Monoclinic V2OH2F2 from first principles

This crystal was derived from V2OF4 (C2/c) by replacing 50% of the F by H in an ordered pattern.

The geometry is from r2SCAN (our DFT code, 500 eV cutoff) under symmetry constraints. Single-point runs followed with the hybrid HSE06 (VASP). Values from PBEsol (our DFT code) follow a separate relaxation.

Computing times, on virtual CPUs of a shared AMD EPYC server
Method | k-points | One run
r2SCAN (our DFT code) | 5×5×5 | 2 min on 1 CPU
PBEsol (our DFT code) | 5×5×5 | 44 s on 1 CPU
r2SCAN+rVV10 (our DFT code) | 5×5×5 | 72 s on 1 CPU
HSE06 (VASP) | 3×3×3 | not given
HISS (our DFT code) | 5×5×5 | 67 s on 8 CPUs
PBEsol+DMFT (w2dynamics) | 8×6×8 | not given
One run is the wall time to compute the 14-atom cell from scratch, at fixed geometry with those k-points, plus any analysis of its bands, orbitals and charges, which differs between methods. Semilocal runs correct the energies, forces and stresses of HISS (our DFT code) for a coarse k-mesh, and a single run's time leaves them out. DMFT's k-points and times are for primitive cells, which can have fewer atoms, and one run covers its bands and all the iterations of its loop.

Bulk V2OH2F2 was computed with parallel spins. At its relaxed geometry under PBEsol, the lower of two antiparallel starts ends about 280 meV per magnetic atom higher, and no other order was tried.

data_V2OH2F2
_symmetry_space_group_name_H-M 'C2/c'
_symmetry_Int_Tables_number 15
_cell_length_a 12.671
_cell_length_b 4.744
_cell_length_c 5.184
_cell_angle_alpha 90
_cell_angle_beta 101.46
_cell_angle_gamma 90
loop_
_atom_site_label
_atom_site_fract_x
_atom_site_fract_y
_atom_site_fract_z
O1 0 0.197 0.75
H1 0.1183 0.4157 0.4627
F1 0.2023 0.0762 0.1348
V1 0.3629 0.2257 0.2133

Property | Method and value
Band gap (eV) | r2SCAN gives 1.15, HSE06 gives 2.73, PBEsol gives 0.69
Formation energy (eV/atom) | r2SCAN gives −1.805, PBEsol gives −1.483
Spin moment per atom (μB) | r2SCAN gives 0.57, HSE06 gives 0.57, PBEsol gives 0.57
Volume per atom (Å³) | r2SCAN gives 10.91, PBEsol gives 10.69

In r2SCAN the valence edge is mainly V d; the conduction edge is mainly V d. The hybrid HISS in our DFT code disagrees on the band gap, giving 4.05 eV. The machine-learned potential PET-OMat-S disagrees on the volume per atom, giving 11.74 Å³. Dynamical mean-field theory (PBEsol+DMFT in w2dynamics; U = 5.8 eV and J = 0.64 eV on V d; a static U of 12 eV on F p and 8 eV on O p) describes the paramagnet at 600 K. Such results depend on U and J, and some true Mott insulators stay metals. The paramagnet is a bad metal, in which d electrons of V scatter too strongly to form quasiparticles, so it has no mass enhancement. It has unscreened d moments of up to 2.0 μB.

At 0 K, PBEsol finds no imaginary vibration at the zone centre.